Computed properties of RbFeF6 (R-3)

RbFeF6 was modelled from KOsF6 (R-3) by replacing Os by Fe, then replacing K by Rb.

How was it computed?
PBEsol: plane-wave DFT (VASP), gave the structure
HSE06: hybrid DFT (VASP), at the PBEsol geometry
PET-OMat-S: machine-learned potential, relaxed for itself

Computing times, on virtual CPUs of a shared Intel Xeon server
Method | k-points | One run
PBEsol (VASP) | 5×5×5 | 5.3 min on 1 CPU
r2SCAN (VASP) | 5×5×5 | 5.5 min on 2 CPUs
MS1 (VASP) | 5×5×5 | 3.9 min on 4 CPUs
RS-DDH (VASP) | 3×3×3 | 5.2 min on 8 CPUs
HSE06 (VASP) | 3×3×3 | 6.1 min on 8 CPUs
PET-OMat-S | n/a | under 1 s on 1 CPU
One run is the wall time to compute the 8-atom cell from scratch, at fixed geometry with those k-points, plus any analysis of its bands, orbitals and charges, which differs between methods. One run of RS-DDH (VASP) leaves out the run for its permittivity. Semilocal runs correct the energies, forces and stresses of HSE06 (VASP) for a coarse k-mesh, and a single run's time leaves them out.

The HSE06 k-mesh is coarse, which can put its gap about 0.05 eV off. Bulk RbFeF6 was computed with parallel spins. At its relaxed geometry under PBEsol, one antiparallel start ends within 15 meV per magnetic atom, so the true order is left open.

Where are the atoms?
data_RbFeF6
_symmetry_space_group_name_H-M 'R-3'
_symmetry_Int_Tables_number 148
_cell_length_a 7.577
_cell_length_b 7.577
_cell_length_c 7.372
_cell_angle_alpha 90
_cell_angle_beta 90
_cell_angle_gamma 120
loop_
_atom_site_label
_atom_site_fract_x
_atom_site_fract_y
_atom_site_fract_z
F1 0.2178 0.1179 0.3604
Rb1 0 0 0
Fe1 0 0 0.5

What is known of its stability?
At 0 K, PBEsol finds a vibration that is very soft or unstable.

What does the calculation predict?
Band gap (eV): PBEsol gives 1.47, HSE06 gives 3.49
Formation energy (eV/atom): PBEsol gives −2.153
Spin moment per atom (μB): PBEsol gives 0.37, HSE06 gives 0.38
Volume per atom (Å³): PBEsol gives 15.27, PET-OMat-S gives 16.65
Bulk modulus (GPa): PET-OMat-S gives 14

In PBEsol the valence edge is mainly F p; the conduction edge is mainly Fe d and F p. In Quantum ESPRESSO, PBEsol gives a band gap of 1.60 eV. The hybrid RS-DDH in the program VASP disagrees on the band gap, giving 5.22 eV. PBEsol+DMFT in the program w2dynamics has no result, as its Monte Carlo chains stayed in different states.